Relaxed structures: Y3Pd2Zn

Films of Y3Pd2Zn with (10-10) faces were cut to different thicknesses. Each has the bulk's composition, and bare surfaces. Indices refer to the conventional cell of the ordered crystal (P-3m1). On the cubic axes of the simpler crystal in which Zn and Pd aren't told apart, (10-10) is of the type {211}. The in-plane lattice was held at the bulk's, and all atoms relaxed.

Y3Pd2Zn (P-3m1), relaxed in PBEsol:
{"group": "P-3m1", "cell": {"a": 4.921, "c": 12.087}, "sites": [["Pd", "1a", 0, 0, 0], ["Pd", "1b", 0, 0, 0.5], ["Pd", "2d", "1/3", "2/3", 0.8266], ["Y", "2c", 0, 0, 0.2461], ["Y", "2d", "1/3", "2/3", 0.0795], ["Y", "2d", "1/3", "2/3", 0.5822], ["Zn", "2d", "1/3", "2/3", 0.3296]]}

Y3Pd2Zn (P-3m1), relaxed in r2SCAN+rVV10:
{"group": "P-3m1", "cell": {"a": 4.954, "c": 12.15}, "sites": [["Pd", "1a", 0, 0, 0], ["Pd", "1b", 0, 0, 0.5], ["Pd", "2d", "1/3", "2/3", 0.8279], ["Y", "2c", 0, 0, 0.2462], ["Y", "2d", "1/3", "2/3", 0.0799], ["Y", "2d", "1/3", "2/3", 0.5827], ["Zn", "2d", "1/3", "2/3", 0.3304]]}

The (10-10) surface of Y3Pd2Zn (P-3m1), 4.3 Å film, relaxed in r2SCAN:
12
Lattice="4.9754 0 0 0 12.2085 0 0 0 15.8409" pbc="T T F"
Y 0 0.619 6.354
Y 0 7.043 6.543
Zn 0 4.018 6.597
Pd 0 10.043 7.235
Y 2.488 3.022 7.763
Pd 2.488 0 7.92
Pd 2.488 6.104 7.92
Y 2.488 9.187 8.078
Pd 0 2.166 8.606
Zn 0 8.191 9.244
Y 0 5.165 9.298
Y 0 11.589 9.487

The (10-10) surface of Y3Pd2Zn (P-3m1), 4.3 Å film, relaxed in PBEsol:
12
Lattice="4.9206 0 0 0 12.0869 0 0 0 15.8409" pbc="T T F"
Y 0 0.624 6.365
Zn 0 3.985 6.593
Y 0 6.988 6.561
Pd 0 9.958 7.23
Y 2.46 2.99 7.756
Pd 2.46 0 7.92
Pd 2.46 6.043 7.92
Y 2.46 9.097 8.085
Pd 0 2.128 8.611
Zn 0 8.102 9.248
Y 0 5.099 9.28
Y 0 11.463 9.476

The (10-10) surface of Y3Pd2Zn (P-3m1), 4.3 Å film, relaxed in r2SCAN+rVV10:
12
Lattice="4.9543 0 0 0 12.1494 0 0 0 15.8409" pbc="T T F"
Y 0 0.615 6.344
Y 0 7.014 6.538
Zn 0 4.003 6.599
Pd 0 10.002 7.238
Y 2.477 3.009 7.755
Pd 2.477 0 7.92
Pd 2.477 6.075 7.92
Y 2.477 9.14 8.086
Pd 0 2.147 8.602
Zn 0 8.146 9.242
Y 0 5.135 9.303
Y 0 11.535 9.497

The (10-10) surface of Y3Pd2Zn (P-3m1), 8.5 Å film, relaxed in r2SCAN:
24
Lattice="4.9754 0 0 0 12.2085 0 0 0 20.1024" pbc="T T F"
Y 0 0.582 6.508
Zn 0 3.714 6.469
Y 0 6.829 6.482
Pd 0 9.794 6.895
Y 2.488 3.045 7.813
Y 2.488 9.2 7.844
Pd 2.488 0.078 8.02
Pd 2.488 6.284 8.099
Pd 0 1.888 9.034
Zn 0 7.978 9.157
Y 0 4.97 9.323
Y 0 11.083 9.461
Y 2.488 1.125 10.641
Y 2.488 7.238 10.779
Zn 2.488 4.231 10.945
Pd 2.488 10.321 11.068
Pd 0 5.924 12.004
Pd 0 12.13 12.082
Y 0 3.008 12.259
Y 0 9.164 12.289
Pd 2.488 2.414 13.207
Y 2.488 5.38 13.621
Zn 2.488 8.495 13.634
Y 2.488 11.627 13.595

The (10-10) surface of Y3Pd2Zn (P-3m1), 8.5 Å film, relaxed in PBEsol:
24
Lattice="4.9206 0 0 0 12.0869 0 0 0 20.1024" pbc="T T F"
Y 0 0.573 6.534
Zn 0 3.691 6.501
Y 0 6.778 6.516
Pd 0 9.703 6.929
Y 2.46 3.001 7.841
Y 2.46 9.102 7.884
Pd 2.46 0.069 8.036
Pd 2.46 6.21 8.121
Pd 0 1.858 9.04
Zn 0 7.899 9.179
Y 0 4.918 9.318
Y 0 10.977 9.461
Y 2.46 1.11 10.641
Y 2.46 7.168 10.784
Zn 2.46 4.188 10.924
Pd 2.46 10.229 11.063
Pd 0 5.877 11.981
Pd 0 12.017 12.067
Y 0 2.985 12.218
Y 0 9.086 12.261
Pd 2.46 2.383 13.174
Y 2.46 5.309 13.586
Zn 2.46 8.396 13.601
Y 2.46 11.514 13.568

The (10-10) surface of Y3Pd2Zn (P-3m1), 8.5 Å film, relaxed in r2SCAN+rVV10:
24
Lattice="4.9543 0 0 0 12.1494 0 0 0 20.1024" pbc="T T F"
Y 0 0.573 6.507
Zn 0 3.696 6.476
Y 0 6.793 6.483
Pd 0 9.748 6.902
Y 2.477 3.031 7.821
Y 2.477 9.155 7.853
Pd 2.477 0.072 8.03
Pd 2.477 6.243 8.108
Pd 0 1.873 9.044
Zn 0 7.934 9.161
Y 0 4.941 9.325
Y 0 11.027 9.462
Y 2.477 1.122 10.64
Y 2.477 7.209 10.777
Zn 2.477 4.215 10.942
Pd 2.477 10.277 11.058
Pd 0 5.906 11.994
Pd 0 12.078 12.072
Y 0 2.995 12.249
Y 0 9.118 12.282
Pd 2.477 2.402 13.2
Y 2.477 5.356 13.619
Zn 2.477 8.453 13.626
Y 2.477 11.576 13.596

The (10-10) surface of Y3Pd2Zn (P-3m1), 12.8 Å film, relaxed in r2SCAN:
36
Lattice="4.9754 0 0 0 12.2085 0 0 0 24.3638" pbc="T T F"
Y 0 0.698 6.498
Zn 0 3.824 6.452
Y 0 6.924 6.466
Pd 0 9.89 6.878
Y 2.488 3.079 7.805
Y 2.488 9.25 7.839
Pd 2.488 0.166 8.021
Pd 2.488 6.29 8.04
Pd 0 2.004 9.088
Zn 0 8.101 9.165
Y 0 5.07 9.307
Y 0 11.193 9.414
Y 2.488 1.033 10.735
Zn 2.488 4.078 10.703
Y 2.488 7.162 10.758
Pd 2.488 10.118 10.752
Pd 0 0 12.182
Y 0 3.024 12.172
Pd 0 6.104 12.182
Y 0 9.184 12.192
Pd 2.488 2.091 13.612
Y 2.488 5.047 13.605
Y 2.488 11.176 13.629
Zn 2.488 8.13 13.66
Y 0 1.016 14.95
Y 0 7.139 15.056
Zn 0 4.108 15.199
Pd 0 10.204 15.276
Pd 2.488 5.918 16.324
Pd 2.488 12.043 16.343
Y 2.488 2.958 16.525
Y 2.488 9.129 16.559
Pd 0 2.318 17.486
Y 0 5.284 17.897
Zn 0 8.385 17.911
Y 0 11.511 17.866

The (10-10) surface of Y3Pd2Zn (P-3m1), 12.8 Å film, relaxed in PBEsol:
36
Lattice="4.9206 0 0 0 12.0869 0 0 0 24.3638" pbc="T T F"
Zn 0 3.8 6.51
Y 0 6.87 6.519
Y 0 0.688 6.553
Pd 0 9.8 6.934
Y 2.46 3.037 7.851
Y 2.46 9.148 7.887
Pd 2.46 0.154 8.064
Pd 2.46 6.214 8.078
Pd 0 1.971 9.117
Zn 0 8.02 9.204
Y 0 5.016 9.329
Y 0 11.081 9.443
Zn 2.46 4.03 10.717
Y 2.46 1.017 10.755
Y 2.46 7.082 10.777
Pd 2.46 10.007 10.765
Pd 0 0 12.182
Y 0 2.996 12.174
Pd 0 6.043 12.182
Y 0 9.091 12.19
Pd 2.46 2.08 13.599
Y 2.46 5.005 13.587
Zn 2.46 8.056 13.646
Y 2.46 11.07 13.609
Y 0 1.006 14.921
Y 0 7.071 15.035
Zn 0 4.067 15.16
Pd 0 10.116 15.247
Pd 2.46 5.873 16.286
Pd 2.46 11.932 16.3
Y 2.46 2.939 16.476
Y 2.46 9.05 16.513
Pd 0 2.287 17.43
Y 0 5.217 17.845
Y 0 11.399 17.81
Zn 0 8.287 17.854

The (10-10) surface of Y3Pd2Zn (P-3m1), 12.8 Å film, relaxed in r2SCAN+rVV10:
36
Lattice="4.9543 0 0 0 12.1494 0 0 0 24.3638" pbc="T T F"
Y 0 0.689 6.504
Zn 0 3.808 6.472
Y 0 6.89 6.473
Pd 0 9.847 6.894
Y 2.477 3.064 7.818
Y 2.477 9.204 7.851
Pd 2.477 0.157 8.04
Pd 2.477 6.251 8.055
Pd 0 1.991 9.109
Zn 0 8.059 9.174
Y 0 5.043 9.318
Y 0 11.14 9.424
Y 2.477 1.031 10.744
Zn 2.477 4.062 10.706
Y 2.477 7.129 10.765
Pd 2.477 10.079 10.753
Pd 0 0 12.182
Y 0 3.012 12.173
Pd 0 6.075 12.182
Y 0 9.138 12.19
Pd 2.477 2.07 13.611
Y 2.477 5.02 13.599
Y 2.477 11.118 13.62
Zn 2.477 8.088 13.658
Y 0 1.009 14.94
Y 0 7.106 15.046
Zn 0 4.09 15.19
Pd 0 10.158 15.255
Pd 2.477 5.899 16.308
Pd 2.477 11.992 16.324
Y 2.477 2.946 16.513
Y 2.477 9.086 16.546
Pd 0 2.303 17.47
Y 0 5.259 17.891
Zn 0 8.341 17.892
Y 0 11.46 17.86
